KAgAlF5 (Pmmm)

KAgAlF5 was derived from K2AlF5 (P4/mmm) by replacing 50% of the K by Ag in an ordered pattern.

VASP relaxed the cell in PBEsol, with PBE PAW potentials (F, Al, K_sv, Ag), a 520 eV cutoff, Gaussian smearing of 0.02 eV. That geometry also served for the hybrid HSE06@PBE (GPAW) and r2SCAN (GPAW). A copy was also relaxed with the machine-learned potential PET-MAD-S 1.6.

Computing times, on virtual CPUs of a shared server
Method | k-points | One run
PBEsol (VASP) | 5×5×8 | not given
r2SCAN (GPAW) | 5×5×8 | 1.7 min on 8 CPUs
HSE06@PBE (GPAW) | 3×3×4 | 2.2 min on 2 CPUs
PET-MAD-S 1.6 | n/a | under 1 s on 1 CPU
One run is the wall time to compute the 8-atom cell from scratch, at fixed geometry with those k-points, plus any analysis of its bands, orbitals and charges, which differs between methods.

A machine-learned potential finds that this structure, once disturbed, distorts and gains at least 16 meV per atom.

data_KAgAlF5
_symmetry_space_group_name_H-M 'Pmmm'
_symmetry_Int_Tables_number 47
_cell_length_a 3.647
_cell_length_b 5.501
_cell_length_c 5.949
_cell_angle_alpha 90
_cell_angle_beta 90
_cell_angle_gamma 90
loop_
_atom_site_label
_atom_site_fract_x
_atom_site_fract_y
_atom_site_fract_z
F1 0 0.2311 0.2136
F2 0.5 0 0
Al1 0 0 0
Ag1 0.5 0.5 0
K1 0.5 0 0.5

Al has 6 F at 1.80 to 1.82 Å.

Property | Method and value
Band gap (eV) | PBEsol gives 3.07, HSE06@PBE gives 5.27, r2SCAN gives 3.76
Formation energy (eV/atom) | PBEsol gives −2.716, PET-MAD-S 1.6 gives −3.012
Volume per atom (Å³) | PBEsol gives 14.92, PET-MAD-S 1.6 gives 14.97
Mean static permittivity | PBEsol gives 9.0
Harmonic-mean electron mass (m_e) | PBEsol gives 0.644
Long-wavelength refractive index | PBEsol gives 1.48

In PBEsol the gap is indirect; the valence edge is mainly Ag d and F p.

At 0 K, PBEsol finds a vibration that is very soft or unstable.